Relaxed structures: La2TaNbO8

In La2TaNbO8, one La atom in 4 (site 1 of 2) was replaced by Zr or Lu. All runs used one cell of 24 atoms, in which the atoms and the lattice relaxed.

Zr substituting for La (site 1 of 2) in La2TaNbO8 (P2), 1 in 4, spin-polarized, relaxed in r2SCAN (VASP):
24
Lattice="4.623 0 5.4419 -5.2229 5.5314 -0.0359 -5.2229 -5.5314 -0.0359" pbc="T T T"
Nb -7.834 -1.663 -0.054
Nb -2.611 -1.648 -0.018
La -5.193 1.312 0.018
O -1.503 -0.424 0.81
O -6.445 -0.641 0.867
O -3.987 -2.289 1.313
O -6.87 2.468 1.316
O -3.899 3.032 1.293
O -1.451 2.449 1.617
O -3.981 -5.087 1.763
O -4.139 0.437 2.04
Ta -2.923 -3.815 2.647
Zr -5.523 -1.344 2.667
La -0.3 -1.292 2.703
Ta -2.9 1.717 2.723
O -6.906 0.437 3.294
O -1.842 0.444 3.607
O 0.851 2.449 3.788
O -4.176 2.468 4.018
O -1.924 -2.5 4.077
O -1.835 3.242 4.057
O -4.601 -0.641 4.467
O 0.903 -0.424 4.596
La -0.63 -4.219 5.352

Zr substituting for La (site 1 of 2) in La2TaNbO8 (P2), 1 in 4, spin-polarized, relaxed in PBEsol (VASP):
24
Lattice="4.5753 0 5.3924 -5.1938 5.4915 -0.0146 -5.1938 -5.4915 -0.0146" pbc="T T T"
Nb -7.791 -1.671 -0.022
Nb -2.597 -1.647 -0.007
La -5.17 1.302 0.031
O -1.477 -0.411 0.803
O -6.439 -0.619 0.869
O -3.973 -2.287 1.33
O -6.828 2.451 1.341
O -3.884 3.002 1.292
O -1.45 2.452 1.594
O -3.987 -5.062 1.789
O -4.144 0.421 2.055
Ta -2.92 -3.778 2.648
Zr -5.503 -1.32 2.674
La -0.309 -1.286 2.689
Ta -2.893 1.714 2.715
O -6.862 0.421 3.294
O -1.825 0.43 3.574
O 0.831 2.452 3.784
O -4.178 2.451 4.008
O -1.839 3.205 4.033
O -1.929 -2.489 4.071
O -4.567 -0.619 4.48
O 0.859 -0.411 4.575
La -0.643 -4.19 5.333

Zr substituting for La (site 1 of 2) in La2TaNbO8 (P2), 1 in 4, spin-polarized, relaxed in GAM (VASP) (doubtful):
24
Lattice="4.6916 0 5.5472 -5.2295 5.7509 -0.0969 -5.2295 -5.7509 -0.0969" pbc="T T T"
Nb -7.844 -1.646 -0.145
Nb -2.615 -1.683 -0.048
La -5.18 1.361 0
O -1.484 -0.515 0.788
O -6.49 -0.718 0.916
O -3.87 3.237 1.201
O -3.997 -2.316 1.291
O -6.874 2.544 1.262
O -1.402 2.451 1.646
O -3.949 -5.235 1.663
O -4.009 0.565 1.928
Ta -2.929 -4.006 2.61
Zr -5.498 -1.548 2.628
La -0.269 -1.361 2.725
Ta -2.838 1.745 2.743
O -1.759 -5.186 3.426
O -1.818 0.516 3.691
O 0.864 2.451 3.804
O -4.123 2.544 3.995
O -1.77 3.435 4.063
O -1.897 -2.514 4.153
O -4.507 -0.718 4.341
O 0.946 -0.515 4.663
La -0.588 -4.39 5.353

Lu substituting for La (site 1 of 2) in La2TaNbO8 (P2), 1 in 4, relaxed in r2SCAN (VASP):
24
Lattice="4.6336 0 5.4295 -5.2447 5.6318 -0.0278 -5.2447 -5.6318 -0.0278" pbc="T T T"
Nb -7.867 -1.736 -0.042
Nb -2.622 -1.73 -0.014
La -5.237 1.332 0.006
O -6.66 -0.61 0.798
O -1.459 -0.509 0.75
O -3.979 -2.389 1.329
O -6.88 2.496 1.348
O -3.925 3.132 1.266
O -1.56 2.456 1.45
O -4.072 -5.124 1.861
O -4.143 0.509 2.007
Ta -2.947 -3.869 2.674
Lu -5.55 -1.328 2.673
La -0.306 -1.319 2.701
Ta -2.909 1.762 2.7
O -6.958 0.509 3.339
O -1.784 0.508 3.513
O -4.22 2.496 3.998
O 0.949 2.456 3.952
O -1.877 3.242 4.044
O -1.931 -2.5 4.108
O -4.44 -0.61 4.548
O 0.848 -0.509 4.652
La -0.619 -4.3 5.368

Lu substituting for La (site 1 of 2) in La2TaNbO8 (P2), 1 in 4, relaxed in PBEsol (VASP):
24
Lattice="4.5975 0 5.3792 -5.2257 5.5856 -0.0089 -5.2257 -5.5856 -0.0089" pbc="T T T"
Nb -7.839 -1.73 -0.013
Nb -2.613 -1.723 -0.004
La -5.221 1.321 0.026
O -1.445 -0.494 0.744
O -6.631 -0.591 0.811
O -3.97 -2.383 1.335
O -3.92 3.097 1.274
O -1.554 2.448 1.439
O -6.853 2.487 1.365
O -4.077 -5.094 1.871
O -4.146 0.493 2.017
Ta -2.946 -3.829 2.669
Lu -5.54 -1.317 2.676
La -0.314 -1.309 2.685
Ta -2.908 1.757 2.692
O -6.934 0.493 3.336
O -1.777 0.492 3.491
O 0.926 2.448 3.931
O -4.227 2.487 3.988
O -1.884 3.202 4.026
O -1.934 -2.489 4.087
O -4.449 -0.591 4.542
O 0.817 -0.494 4.627
La -0.633 -4.264 5.335
